Relaxed structures: LiO3

Shear strain was applied to LiO3 between [010] and [100]. The strain is the decrease of the right angle between them, in hundredths of a radian. Only the atoms relaxed in the strained cells.

LiO3 (Imm2), relaxed in r2SCAN (VASP):
{"group": "Imm2", "cell": {"a": 2.723, "b": 4.982, "c": 5.449}, "sites": [["Li", "2a", 0, 0, 0.0028], ["O", "2a", 0, 0, 0.498], ["O", "4d", 0, 0.2227, 0.3565]]}

LiO3 (Imm2), relaxed in PBEsol (VASP):
{"group": "Imm2", "cell": {"a": 2.722, "b": 4.98, "c": 5.507}, "sites": [["Li", "2a", 0, 0, 0.0048], ["O", "2a", 0, 0, 0.496], ["O", "4d", 0, 0.223, 0.3565]]}

LiO3 (Imm2), relaxed in MS0 (VASP):
{"group": "Imm2", "cell": {"a": 2.74, "b": 4.986, "c": 5.492}, "sites": [["Li", "2a", 0, 0, 0.0024], ["O", "2a", 0, 0, 0.4997], ["O", "4d", 0, 0.226, 0.3558]]}

LiO3 (Imm2), relaxed in vdW-DF-cx (SIESTA):
{"group": "Imm2", "cell": {"a": 2.745, "b": 5.011, "c": 5.514}, "sites": [["Li", "2a", 0, 0, 0.0092], ["O", "2a", 0, 0, 0.4961], ["O", "4d", 0, 0.2233, 0.3543]]}

LiO3 (Imm2), +1.2% shear strain between [010] and [100], relaxed in r2SCAN (VASP):
{"group": "C2", "cell": {"a": 5.648, "b": 5.45, "c": 2.723, "beta": 118.13}, "sites": [["Li", "2a", 0, 0.0032, 0], ["O", "2a", 0, 0.4979, 0], ["O", "4c", 0.2228, 0.3564, 0.2222]]}

LiO3 (Imm2), +1.2% shear strain between [010] and [100], relaxed in PBEsol (VASP):
{"group": "C2", "cell": {"a": 5.647, "b": 5.507, "c": 2.722, "beta": 118.13}, "sites": [["Li", "2a", 0, 0.0049, 0], ["O", "2a", 0, 0.496, 0], ["O", "4c", 0.223, 0.3564, 0.2224]]}

LiO3 (Imm2), +1.2% shear strain between [010] and [100], relaxed in MS0 (VASP):
{"group": "C2", "cell": {"a": 5.661, "b": 5.49, "c": 2.74, "beta": 118.26}, "sites": [["Li", "2a", 0, 0.0028, 0], ["O", "2a", 0, 0.4996, 0], ["O", "4c", 0.226, 0.3557, 0.2247]]}

LiO3 (Imm2), +1.2% shear strain between [010] and [100], relaxed in vdW-DF-cx (SIESTA):
{"group": "C2", "cell": {"a": 5.685, "b": 5.512, "c": 2.745, "beta": 118.19}, "sites": [["Li", "2a", 0, 0.0093, 0], ["O", "2a", 0, 0.4961, 0], ["O", "4c", 0.2233, 0.3542, 0.2227]]}

LiO3 (Imm2), +2.4% shear strain between [010] and [100], relaxed in r2SCAN (VASP):
{"group": "C2", "cell": {"a": 5.62, "b": 5.45, "c": 2.723, "beta": 117.6}, "sites": [["Li", "2a", 0, 0.003, 0], ["O", "2a", 0, 0.498, 0], ["O", "4c", 0.2227, 0.3564, 0.2217]]}

LiO3 (Imm2), +2.4% shear strain between [010] and [100], relaxed in PBEsol (VASP):
{"group": "C2", "cell": {"a": 5.618, "b": 5.507, "c": 2.722, "beta": 117.6}, "sites": [["Li", "2a", 0, 0.0052, 0], ["O", "2a", 0, 0.4959, 0], ["O", "4c", 0.2229, 0.3564, 0.2214]]}

LiO3 (Imm2), +2.4% shear strain between [010] and [100], relaxed in MS0 (VASP):
{"group": "C2", "cell": {"a": 5.632, "b": 5.49, "c": 2.74, "beta": 117.73}, "sites": [["Li", "2a", 0, 0.003, 0], ["O", "2a", 0, 0.4996, 0], ["O", "4c", 0.226, 0.3556, 0.2234]]}

LiO3 (Imm2), +2.4% shear strain between [010] and [100], relaxed in vdW-DF-cx (SIESTA):
{"group": "C2", "cell": {"a": 5.656, "b": 5.512, "c": 2.746, "beta": 117.65}, "sites": [["Li", "2a", 0, 0.0096, 0], ["O", "2a", 0, 0.496, 0], ["O", "4c", 0.2233, 0.3541, 0.2221]]}

LiO3 (Imm2), +3.6% shear strain between [010] and [100], relaxed in r2SCAN (VASP):
{"group": "C2", "cell": {"a": 5.591, "b": 5.45, "c": 2.723, "beta": 117.07}, "sites": [["Li", "2a", 0, 0.0032, 0], ["O", "2a", 0, 0.4979, 0], ["O", "4c", 0.2227, 0.3563, 0.221]]}

LiO3 (Imm2), +3.6% shear strain between [010] and [100], relaxed in PBEsol (VASP):
{"group": "C2", "cell": {"a": 5.59, "b": 5.507, "c": 2.722, "beta": 117.06}, "sites": [["Li", "2a", 0, 0.0055, 0], ["O", "2a", 0, 0.4958, 0], ["O", "4c", 0.2229, 0.3562, 0.2202]]}

LiO3 (Imm2), +3.6% shear strain between [010] and [100], relaxed in MS0 (VASP):
{"group": "C2", "cell": {"a": 5.604, "b": 5.49, "c": 2.74, "beta": 117.19}, "sites": [["Li", "2a", 0, 0.0035, 0], ["O", "2a", 0, 0.4994, 0], ["O", "4c", 0.226, 0.3555, 0.222]]}

LiO3 (Imm2), +3.6% shear strain between [010] and [100], relaxed in vdW-DF-cx (SIESTA):
{"group": "C2", "cell": {"a": 5.628, "b": 5.512, "c": 2.746, "beta": 117.12}, "sites": [["Li", "2a", 0, 0.0099, 0], ["O", "2a", 0, 0.4959, 0], ["O", "4c", 0.2233, 0.354, 0.2216]]}
